Relaxed structures: GaAl2BAs4

One point defect at a time was put into GaAl2BAs4: As vacancy (site 2 of 4); As vacancy (site 4 of 4); Ga vacancy. The perfect cell has 32 atoms. Its lattice was held, and the atoms relaxed.

GaAl2BAs4 (Pm), relaxed in r2SCAN (VASP):
{"group": "Pm", "cell": {"a": 6.35, "b": 3.825, "c": 6.726, "beta": 90.05}, "sites": [["Al", "1a", 0.996, 0, 0.3414], ["Al", "1b", 0.4951, 0.5, 0.1709], ["As", "1a", 0.1626, 0, 0.6641], ["As", "1a", 0.6124, 0, 0.37], ["As", "1b", 0.1128, 0.5, 0.1598], ["As", "1b", 0.6072, 0.5, 0.8095], ["B", "1a", 0.4962, 0, 0.6651], ["Ga", "1b", 0.9977, 0.5, 0.8192]]}

A neutral As vacancy (site 2 of 4) in GaAl2BAs4 (Pm), 32-atom cell, spin-polarized, relaxed in r2SCAN (VASP) (doubtful: the result may have an error that comes from the set-up or the analysis):
31
Lattice="-6.3478 0 6.7235 6.3532 0 6.7291 -6.3505 7.6499 -0.0028" pbc="T T T"
As -2.517 1.899 1.358
As 1.085 0 2.232
B -3.201 3.879 2.265
As -2.47 0 4.296
As -2.453 3.984 4.255
Al -0.005 0 4.411
Al 0.002 3.797 4.438
Al -6.348 3.852 4.435
Al -9.597 5.663 5.548
Al 3.332 1.575 5.612
As 0.859 1.869 5.621
Al -3.247 1.987 5.551
As -5.492 5.781 5.618
Al -3.019 6.075 5.609
As -5.704 1.901 5.664
As -2.481 1.908 7.938
Ga 0.021 1.888 7.894
As -8.831 5.742 7.935
Ga -6.329 5.762 7.891
Ga -6.385 1.909 7.983
Ga -0.035 5.741 7.985
As -2.514 5.751 8.084
B -3.243 0 8.568
As -5.316 3.834 8.979
B -3.198 3.77 8.991
As 1.035 3.816 8.982
As 0.916 0 9.102
B 3.099 0 9.084
As -2.45 3.666 10.982
Al -0.328 0 11.274
As -5.702 5.749 12.391

A neutral As vacancy (site 2 of 4) in GaAl2BAs4 (Pm), 32-atom cell, spin-polarized, relaxed in PBE (VASP) (doubtful: the result may have an error that comes from the set-up or the analysis):
31
Lattice="-6.4045 0 6.7881 6.4112 0 6.795 -6.4078 7.7208 -0.0034" pbc="T T T"
As -2.549 1.915 1.384
As 1.107 0 2.242
B -3.233 3.905 2.302
As -2.49 0 4.328
As -2.484 4.039 4.303
Al -0.006 0 4.46
Al -0.004 3.843 4.483
Al -6.412 3.877 4.479
Al -3.278 2.004 5.605
Al -9.686 5.717 5.602
Al 3.368 1.53 5.67
As -5.757 1.906 5.717
As 0.871 1.894 5.665
As -5.537 5.827 5.661
Al -3.04 6.191 5.666
As -2.505 1.915 8.042
Ga 0.035 1.89 7.967
As -8.913 5.806 8.039
Ga -6.373 5.831 7.964
Ga -6.445 1.943 8.064
Ga -0.037 5.778 8.068
As -2.546 5.805 8.175
B -3.303 0 8.564
B -3.23 3.816 9.094
As 1.054 3.841 9.075
As -5.354 3.88 9.072
As 0.963 0 9.196
B 3.139 0 9.169
As -2.48 3.682 11.095
Al -0.349 0 11.355
As -5.753 5.815 12.509

A neutral As vacancy (site 4 of 4) in GaAl2BAs4 (Pm), 32-atom cell, spin-polarized, relaxed in r2SCAN (VASP):
31
Lattice="-6.3478 0 6.7235 6.3532 0 6.7291 -6.3505 7.6499 -0.0028" pbc="T T T"
As -2.461 1.912 1.257
B -3.253 3.694 2.218
As -5.249 7.569 2.262
As -2.482 0.018 4.239
As -2.482 3.807 4.239
As -2.389 7.628 4.241
Al -6.276 3.796 4.404
Al -0.038 3.833 4.386
Al -6.389 7.642 4.384
As 0.763 1.912 5.548
Al 3.152 1.912 5.526
Al -9.563 5.742 5.601
As -5.641 5.747 5.635
Al -3.213 5.733 5.604
As -5.411 1.912 5.679
Al -2.875 1.912 5.774
Ga -0.482 1.912 7.638
Ga -6.255 1.912 7.926
Ga -0.022 5.716 7.947
Ga -6.373 5.758 7.944
As -8.868 5.571 8.051
As -2.517 5.903 8.054
As 0.928 0.138 8.876
B 3.1 0.131 8.947
As 0.928 3.687 8.876
As -5.246 3.906 8.989
B -3.309 4.407 9.238
B -9.66 7.068 9.235
As -2.386 3.847 10.967
Al 0.077 0.029 11.133
As -5.638 5.728 12.361

A neutral As vacancy (site 4 of 4) in GaAl2BAs4 (Pm), 32-atom cell, spin-polarized, relaxed in PBE (VASP):
31
Lattice="-6.4045 0 6.7881 6.4112 0 6.795 -6.4078 7.7208 -0.0034" pbc="T T T"
As -2.495 1.93 1.272
B -3.284 3.727 2.237
As -5.274 7.634 2.29
As -2.508 0.015 4.262
As -2.508 3.845 4.262
As -2.405 7.698 4.275
Al -6.321 3.838 4.441
Al -0.037 3.863 4.426
Al -6.445 7.718 4.422
As 0.756 1.93 5.616
Al 3.172 1.93 5.575
Al -9.65 5.796 5.65
As -5.461 1.93 5.725
As -5.696 5.805 5.692
Al -3.243 5.786 5.653
Al -2.911 1.93 5.801
Ga -0.531 1.93 7.726
Ga -6.311 1.93 8.004
Ga -6.424 5.817 8.035
Ga -0.016 5.764 8.038
As -8.952 5.613 8.136
As -2.544 5.968 8.139
B 3.128 0.134 9.032
As 0.952 0.153 8.961
As 0.952 3.707 8.961
As -5.271 3.947 9.082
B -3.336 4.469 9.344
B -9.744 7.112 9.341
As -2.402 3.884 11.067
Al 0.09 0.022 11.236
As -5.692 5.776 12.483

A neutral Ga vacancy in GaAl2BAs4 (Pm), 32-atom cell, relaxed in r2SCAN (VASP):
31
Lattice="-6.3478 0 6.7235 6.3532 0 6.7291 -6.3505 7.6499 -0.0028" pbc="T T T"
As -2.431 1.912 1.309
As 1.067 0.181 2.142
B -3.214 3.789 2.243
As -5.322 3.844 2.281
As -2.485 0.014 4.239
As 3.903 0.023 4.246
As -2.485 3.811 4.239
Al -0.04 0.053 4.335
Al -0.04 3.772 4.335
Al -6.35 3.732 4.504
Al -3.306 1.912 5.583
As 0.735 1.912 5.634
Al 3.169 1.912 5.647
Al -9.548 5.724 5.564
As -5.635 5.769 5.589
Al -3.198 5.75 5.567
As -5.714 1.912 5.982
Ga -0.001 1.912 7.921
Ga -6.354 5.654 7.917
Ga -0.003 5.821 7.92
As -2.46 1.912 7.991
As -8.848 5.715 8.005
As -2.498 5.759 8.008
As -5.281 3.644 8.865
B -3.188 0.003 8.982
B 3.14 0.036 8.972
B -3.188 3.822 8.982
As -5.319 7.63 9.008
As -2.444 3.802 10.969
Al 0.004 0.093 11.233
As -5.632 5.705 12.316

A neutral Ga vacancy in GaAl2BAs4 (Pm), 32-atom cell, relaxed in PBE (VASP):
31
Lattice="-6.4045 0 6.7881 6.4112 0 6.795 -6.4078 7.7208 -0.0034" pbc="T T T"
As -2.443 1.93 1.332
As 1.084 0.215 2.147
B -3.24 3.83 2.266
As -5.356 3.879 2.307
As -2.512 0.016 4.272
As 3.94 0.026 4.278
As -2.512 3.844 4.272
Al -0.038 0.052 4.363
Al -0.038 3.808 4.363
Al -6.398 3.748 4.55
Al -3.357 1.93 5.634
Al -9.634 5.775 5.615
As -5.691 5.819 5.638
Al -3.226 5.806 5.618
As 0.743 1.93 5.68
Al 3.204 1.93 5.705
As -5.79 1.93 6.099
Ga 0.002 1.93 7.996
Ga -6.409 5.701 8.002
Ga -0.002 5.88 8.005
As -2.489 1.93 8.071
As -8.939 5.771 8.091
As -2.531 5.81 8.094
As -5.32 3.646 8.935
B -3.213 0.011 9.068
B 3.171 0.03 9.061
B -3.213 3.85 9.068
As -5.353 7.702 9.099
As -2.464 3.835 11.066
Al 0.013 0.113 11.345
As -5.688 5.762 12.429
